Crystal record: TaW4 (I4/mmm)

TaW4 was built from TaMo4 (I4/mmm) by replacing Mo by W.

How was it computed?
r2SCAN: meta-GGA DFT (our DFT code), gave the structure
PBEsol: plane-wave DFT (our DFT code), relaxed for itself

Computing times, on virtual CPUs of a shared AMD EPYC server
Method | k-points | One run
r2SCAN (our DFT code) | 12×12×12 | 68 s on 1 CPU
PBEsol (our DFT code) | 12×12×12 | 35 s on 1 CPU
mBEEF (VASP) | 12×12×12 | not given
r2SCAN+SOC (our DFT code) | 12×12×12 | 89 s on 2 CPUs
HSE06 (our DFT code) | 10×10×10 | 47 s on 8 CPUs
One run is the wall time to compute the 5-atom cell from scratch, at fixed geometry with those k-points, plus any analysis of its bands, orbitals and charges, which differs between methods.

The plasma energy is the unscreened one, from the bands' slopes on the Fermi surface, which was sampled on a fine grid of its own, and not on the k-mesh. It is not the plasmon's energy, which is shifted by transitions between bands. Among metals that have been measured, Drude fits to optical data mostly come within 10% of such values for simple and noble metals. They are up to about 40% lower for transition metals and their compounds, and lower still for strongly correlated ones. The mean over directions is a root mean square. Spin-orbit coupling can matter with Ta and W: in tests on metals with 5d elements, it lowered the plasma energy by 5% typically and 17% at most. The resistivity is only the part that phonons cause in a perfect, ordered crystal, by the Boltzmann equation with harmonic phonons and no thermal expansion. In tests, half of 74 compounds measured 1.1 to 2 times r2SCAN's value, or 1.2 to 2.1 times PBEsol's, in part from their defects. A quarter measured more, carbides often several times as much, and a few about a third less than was computed. Spin-orbit coupling is left out, and can matter with Ta or W: in tests with Ta, W, Re, Ir and Pt, leaving it out put the resistivity 4 to 36% low. The mean over directions is the inverse of the mean conductivity, and is near a polycrystal's value.

Where are the atoms?
The crystal is tetragonal (I4/mmm). Its primitive cell in fractional coordinates:
a, b, c = 3.187, 3.187, 8.312 Å; α, β, γ = 101.05°, 78.95°, 90°
W 0.1998 0.8002 0.6005
W 0.8002 0.1998 0.3995
W 0.3969 0.6031 0.2062
W 0.6031 0.3969 0.7938
Ta 0 0 0

What does the calculation predict?
Formation energy (eV/atom): r2SCAN gives −0.085, PBEsol gives −0.083
Volume per atom (Å³): r2SCAN gives 16.25, PBEsol gives 16.01
Resistivity from phonons at 300 K (mean over directions), in μΩ cm: r2SCAN gives 4.67, PBEsol gives 4.15
Drude plasma energy (mean over directions), in eV: r2SCAN gives 5.92, PBEsol gives 6.14

It has no band gap in r2SCAN, and the states at the Fermi level are mainly W d. It has none in HSE06 either.

What is known of its stability?
At 0 K, r2SCAN finds no imaginary vibration in a supercell of 320 atoms.